Relaxed structures: Cu4AlGa2BS8

Biaxial strain was applied to Cu4AlGa2BS8 in the (001) plane. Positive strain is tensile. Indices refer to the conventional cell of the ordered crystal (C2). On the tetragonal axes of the simpler crystal in which B, Al and Ga aren't told apart, (001) is of the type {110}. The atoms and the rest of the lattice relaxed, so that the only stress is the imposed one.

Cu4AlGa2BS8 (C2), relaxed in PBEsol (VASP):
{"group": "C2", "cell": {"a": 7.327, "b": 10.156, "c": 7.328, "beta": 90.12}, "sites": [["Al", "2a", 0, 0.4976, 0], ["B", "2b", 0, 0.0028, 0.5], ["Cu", "2a", 0, 0.0042, 0], ["Cu", "2b", 0, 0.4937, 0.5], ["Cu", "4c", 0.243, 0.2508, 0.2604], ["Ga", "4c", 0.2465, 0.7502, 0.263], ["S", "4c", 0.0003, 0.1138, 0.2801], ["S", "4c", 0.0054, 0.6226, 0.7489], ["S", "4c", 0.2212, 0.8931, 0.504], ["S", "4c", 0.2495, 0.3704, 0.0001]]}

Cu4AlGa2BS8 (C2), -0.5% biaxial strain in the (001) plane, relaxed in HSE06 (VASP):
{"group": "C2", "cell": {"a": 7.407, "b": 10.079, "c": 7.491, "beta": 90.16}, "sites": [["Al", "2a", 0, 0.4976, 0], ["B", "2b", 0, 0.0035, 0.5], ["Cu", "2a", 0, 0.0034, 0], ["Cu", "2b", 0, 0.4954, 0.5], ["Cu", "4c", 0.2435, 0.2517, 0.2591], ["Ga", "4c", 0.2452, 0.7505, 0.264], ["S", "4c", 0.0021, 0.6214, 0.7535], ["S", "4c", 0.004, 0.1144, 0.7147], ["S", "4c", 0.2173, 0.8927, 0.5007], ["S", "4c", 0.2451, 0.3694, 0.9949]]}

Cu4AlGa2BS8 (C2), -0.5% biaxial strain in the (001) plane, relaxed in PBEsol (VASP):
{"group": "C2", "cell": {"a": 7.29, "b": 10.105, "c": 7.358, "beta": 90.13}, "sites": [["Al", "2b", 0, 0.998, 0.5], ["B", "2a", 0, 0.5028, 0], ["Cu", "2a", 0, 0.9939, 0], ["Cu", "2b", 0, 0.505, 0.5], ["Cu", "4c", 0.243, 0.7515, 0.76], ["Ga", "4c", 0.2465, 0.2505, 0.7629], ["S", "4c", 0.0003, 0.6136, 0.7804], ["S", "4c", 0.0056, 0.122, 0.2489], ["S", "4c", 0.2213, 0.3926, 0.0041], ["S", "4c", 0.2498, 0.87, 0.4999]]}

Cu4AlGa2BS8 (C2), -0.5% biaxial strain in the (001) plane, relaxed in r2SCAN (VASP):
{"group": "C2", "cell": {"a": 7.348, "b": 10.114, "c": 7.422, "beta": 90.12}, "sites": [["Al", "2b", 0, 0.998, 0.5], ["B", "2a", 0, 0.5028, 0], ["Cu", "2a", 0, 0.9944, 0], ["Cu", "2b", 0, 0.5047, 0.5], ["Cu", "4c", 0.2438, 0.7514, 0.7589], ["Ga", "4c", 0.2463, 0.2505, 0.7632], ["S", "4c", 0.001, 0.6142, 0.2183], ["S", "4c", 0.0035, 0.1216, 0.2512], ["S", "4c", 0.2204, 0.392, 0.003], ["S", "4c", 0.2473, 0.8702, 0.4975]]}

Cu4AlGa2BS8 (C2), -1% biaxial strain in the (001) plane, relaxed in HSE06 (VASP):
{"group": "C2", "cell": {"a": 7.37, "b": 10.028, "c": 7.531, "beta": 90.16}, "sites": [["Al", "2a", 0, 0.498, 0], ["B", "2b", 0, 0.0035, 0.5], ["Cu", "2a", 0, 0.0039, 0], ["Cu", "2b", 0, 0.4958, 0.5], ["Cu", "4c", 0.2436, 0.2525, 0.2589], ["Ga", "4c", 0.2452, 0.7509, 0.2639], ["S", "4c", 0.0023, 0.6207, 0.7535], ["S", "4c", 0.0038, 0.1141, 0.7143], ["S", "4c", 0.2176, 0.8923, 0.5008], ["S", "4c", 0.2454, 0.3689, 0.9947]]}

Cu4AlGa2BS8 (C2), -1% biaxial strain in the (001) plane, relaxed in PBEsol (VASP):
{"group": "C2", "cell": {"a": 7.253, "b": 10.054, "c": 7.388, "beta": 90.14}, "sites": [["Al", "2b", 0, 0.9984, 0.5], ["B", "2a", 0, 0.5028, 0], ["Cu", "2a", 0, 0.9941, 0], ["Cu", "2b", 0, 0.5058, 0.5], ["Cu", "4c", 0.2429, 0.7521, 0.7596], ["Ga", "4c", 0.2465, 0.2509, 0.7628], ["S", "4c", 0.0003, 0.6133, 0.7807], ["S", "4c", 0.0058, 0.1214, 0.2488], ["S", "4c", 0.2215, 0.3921, 0.0042], ["S", "4c", 0.2499, 0.3696, 0.5003]]}

Cu4AlGa2BS8 (C2), -1% biaxial strain in the (001) plane, relaxed in r2SCAN (VASP):
{"group": "C2", "cell": {"a": 7.311, "b": 10.063, "c": 7.451, "beta": 90.14}, "sites": [["Al", "2a", 0, 0.4983, 0], ["B", "2b", 0, 0.0027, 0.5], ["Cu", "2a", 0, 0.0054, 0], ["Cu", "2b", 0, 0.495, 0.5], ["Cu", "4c", 0.2439, 0.252, 0.2588], ["Ga", "4c", 0.2465, 0.7509, 0.2629], ["S", "4c", 0.0009, 0.1139, 0.7179], ["S", "4c", 0.0036, 0.6211, 0.7513], ["S", "4c", 0.2207, 0.8916, 0.503], ["S", "4c", 0.2476, 0.3698, 0.9976]]}

Cu4AlGa2BS8 (C2), -1.5% biaxial strain in the (001) plane, relaxed in HSE06 (VASP):
{"group": "C2", "cell": {"a": 7.333, "b": 9.978, "c": 7.563, "beta": 90.17}, "sites": [["Al", "2a", 0, 0.4984, 0], ["B", "2b", 0, 0.0035, 0.5], ["Cu", "2a", 0, 0.0047, 0], ["Cu", "2b", 0, 0.4962, 0.5], ["Cu", "4c", 0.2434, 0.2531, 0.2588], ["Ga", "4c", 0.2454, 0.7512, 0.2638], ["S", "4c", 0.0025, 0.6202, 0.7537], ["S", "4c", 0.0036, 0.1138, 0.7139], ["S", "4c", 0.218, 0.8918, 0.5008], ["S", "4c", 0.2457, 0.3684, 0.9946]]}

Cu4AlGa2BS8 (C2), -1.5% biaxial strain in the (001) plane, relaxed in PBEsol (VASP):
{"group": "C2", "cell": {"a": 7.217, "b": 10.003, "c": 7.42, "beta": 90.15}, "sites": [["Al", "2a", 0, 0.4989, 0], ["B", "2b", 0, 0.0028, 0.5], ["Cu", "2a", 0, 0.0065, 0], ["Cu", "2b", 0, 0.4945, 0.5], ["Cu", "4c", 0.2429, 0.2527, 0.2592], ["Ga", "4c", 0.2465, 0.7513, 0.2628], ["S", "4c", 0.0003, 0.113, 0.2811], ["S", "4c", 0.0059, 0.6209, 0.7489], ["S", "4c", 0.2217, 0.8916, 0.5044], ["S", "4c", 0.2496, 0.8691, 0.0005]]}

Cu4AlGa2BS8 (C2), -1.5% biaxial strain in the (001) plane, relaxed in r2SCAN (VASP):
{"group": "C2", "cell": {"a": 7.274, "b": 10.012, "c": 7.48, "beta": 90.15}, "sites": [["Al", "2a", 0, 0.4987, 0], ["B", "2b", 0, 0.0028, 0.5], ["Cu", "2a", 0, 0.006, 0], ["Cu", "2b", 0, 0.4954, 0.5], ["Cu", "4c", 0.2437, 0.2525, 0.2588], ["Ga", "4c", 0.2464, 0.7513, 0.2627], ["S", "4c", 0.001, 0.1137, 0.7176], ["S", "4c", 0.0039, 0.6206, 0.7514], ["S", "4c", 0.2209, 0.8912, 0.503], ["S", "4c", 0.2479, 0.3693, 0.9976]]}

Cu4AlGa2BS8 (C2), -1.5% biaxial strain in the (001) plane, other dimensions held, relaxed in HSE06 (VASP):
{"group": "C2", "cell": {"a": 7.333, "b": 9.978, "c": 7.462, "beta": 90.15}, "sites": [["Al", "2b", 0, 0.9977, 0.5], ["B", "2a", 0, 0.5034, 0], ["Cu", "2a", 0, 0.9944, 0], ["Cu", "2b", 0, 0.5056, 0.5], ["Cu", "4c", 0.2429, 0.7523, 0.7588], ["Ga", "4c", 0.2451, 0.2507, 0.7639], ["S", "4c", 0.0031, 0.1208, 0.2529], ["S", "4c", 0.0036, 0.6142, 0.2151], ["S", "4c", 0.2179, 0.3923, 0.0013], ["S", "4c", 0.2463, 0.8692, 0.4951]]}

Cu4AlGa2BS8 (C2), -1.5% biaxial strain in the (001) plane, other dimensions held, relaxed in PBEsol (VASP):
{"group": "C2", "cell": {"a": 7.217, "b": 10.003, "c": 7.328, "beta": 90.12}, "sites": [["Al", "2a", 0, 0.4981, 0], ["B", "2b", 0, 0.0027, 0.5], ["Cu", "2a", 0, 0.0067, 0], ["Cu", "2b", 0, 0.4933, 0.5], ["Cu", "4c", 0.2423, 0.2521, 0.2597], ["Ga", "4c", 0.2464, 0.7507, 0.2629], ["S", "4c", 0.0003, 0.1134, 0.2802], ["S", "4c", 0.0064, 0.6215, 0.7485], ["S", "4c", 0.2215, 0.8922, 0.5044], ["S", "4c", 0.2493, 0.8697, 0.0001]]}

Cu4AlGa2BS8 (C2), -1.5% biaxial strain in the (001) plane, other dimensions held, relaxed in r2SCAN (VASP):
{"group": "C2", "cell": {"a": 7.274, "b": 10.012, "c": 7.394, "beta": 90.11}, "sites": [["Al", "2a", 0, 0.4981, 0], ["B", "2b", 0, 0.0028, 0.5], ["Cu", "2a", 0, 0.0066, 0], ["Cu", "2b", 0, 0.4938, 0.5], ["Cu", "4c", 0.2436, 0.2519, 0.2586], ["Ga", "4c", 0.2465, 0.7508, 0.2631], ["S", "4c", 0.0007, 0.1141, 0.7185], ["S", "4c", 0.004, 0.6211, 0.7508], ["S", "4c", 0.2207, 0.8916, 0.5034], ["S", "4c", 0.2484, 0.37, 0.9978]]}
